Monoclinic Sc2Cu2Zn3 from first principles

The starting structure is a calculated one from the Alexandria database (agm005553925).

The geometry is from r2SCAN (our DFT code, 500 eV cutoff) under symmetry constraints. Single-point runs followed with the hybrid HSE06 (our DFT code). Values from PBEsol (our DFT code) and the machine-learned potential PET-OMat-S follow a separate relaxation.

Computing times, on virtual CPUs of a shared AMD EPYC server
Method | k-points | One run
r2SCAN (our DFT code) | 10×10×6 | 1.8 min on 1 CPU
r2SCAN (VASP) | 10×10×6 | not given
PBEsol (our DFT code) | 10×10×6 | 67 s on 1 CPU
r2SCAN+D3(BJ) (our DFT code) | 10×10×6 | 67 s on 1 CPU
HSE06 (our DFT code) | 10×10×6 | 68 s on 8 CPUs
HSE12s (our DFT code) | 10×10×6 | 99 s on 8 CPUs
PET-OMat-S | n/a | under 1 s on 1 CPU
One run is the wall time to compute the 7-atom cell from scratch, at fixed geometry with those k-points, plus any analysis of its bands, orbitals and charges, which differs between methods.

HSE06 tends to make a metal's bands too wide and its moments too large, so a GGA is often nearer to measurement. The density of states is a broadened average over interpolated bands, and can be 20% or more from the value at the Fermi level itself.

Property | Method and value
Formation energy (eV/atom) | r2SCAN gives −0.327, PBEsol gives −0.311, PET-OMat-S gives −0.302
Volume per atom (Å³) | r2SCAN gives 15.72, PBEsol gives 15.40, PET-OMat-S gives 16.15
Bulk modulus (GPa) | PBEsol gives 102, PET-OMat-S gives 89
Density of states at E_F (states/eV per atom) | r2SCAN gives 0.54, HSE06 gives 0.42, PBEsol gives 0.60
Shear modulus (GPa) | PBEsol gives 44, PET-OMat-S gives 38
Debye temperature from elasticity (K) | PBEsol gives 354, PET-OMat-S gives 329
Highest phonon at Γ (cm⁻¹) | PBEsol gives 246, PET-OMat-S gives 232

It has no band gap in r2SCAN. It has none in HSE06 or HSE12s either.

At 0 K, PBEsol finds no imaginary vibration at the zone centre.

The crystal is monoclinic (C2/m). Its primitive cell in POSCAR format:
Sc2Cu2Zn3
1.0
4.5242 -2.0622 -0.0014
4.5242 2.0622 -0.0014
-2.3563 0 5.898
Sc Cu Zn
2 2 3
Direct
0.3566 0.3566 0.2281
0.6434 0.6434 0.7719
0.3552 0.3552 0.7945
0.6448 0.6448 0.2055
0 0 0
0.1195 0.1195 0.4353
0.8805 0.8805 0.5647